Crystal record: TiSiO4 (P21)

TiSiO4 was built from GeSiO4 (P21; itself made from SiO2 by substitution) by replacing Ge by Ti.

How was it computed?
We optimised the atoms and lattice with plane-wave PBE in GPAW, keeping the symmetry. We then ran r2SCAN (VASP) on the result. For comparison we relaxed it with the machine-learned potential MACE-MPA-0.

Computing times, on virtual CPUs of a shared server
Method | k-points | One run
PBE (GPAW) | 5×5×4 | 5.2 min on 4 CPUs
r2SCAN (VASP) | 5×5×4 | not given
MACE-MPA-0 | n/a | under 1 s on 1 CPU
One run is the wall time to compute the 12-atom cell from scratch, at fixed geometry with those k-points, plus any analysis of its bands, orbitals and charges, which differs between methods.

An atom moved by 1.0 Å as the cell relaxed, so its bonds may not be those that it was built with. The relaxed crystal lies within 0.1 Å of the higher symmetry Pmc21. In a test of crystals so near a higher symmetry, about one in twenty had stopped over 1 meV per atom short of its minimum.

What does the calculation predict?
Band gap (eV): PBE gives 3.65, r2SCAN gives 4.03
Formation energy (eV/atom): PBE gives −2.834, MACE-MPA-0 gives −3.052
Volume per atom (Å³): PBE gives 19.17, MACE-MPA-0 gives 18.02
Bulk modulus (GPa): MACE-MPA-0 gives 13

In PBE the gap is nearly direct; the valence edge is mainly O p; the conduction edge is mainly Ti d.

What is known of its stability?
At 0 K, MACE-MPA-0 finds no imaginary vibration in a supercell of 48 atoms.

Where are the atoms?
Monoclinic, P21 (No. 4), with a = 5.676 Å, b = 5.264 Å, c = 7.697 Å, β = 90.0°
O 2a (0.265, 0.769, 0.261), 2a (0.263, 0.266, 0.737), 2a (0.501, 0.093, 0.461), 2a (0.001, 0.370, 0.069)
Si 2a (0.500, 0.303, 0.618)
Ti 2a (0.000, 0.699, 0.137)

Ti has 4 O at 1.81 to 1.82 Å; Si has 4 O at 1.64 Å.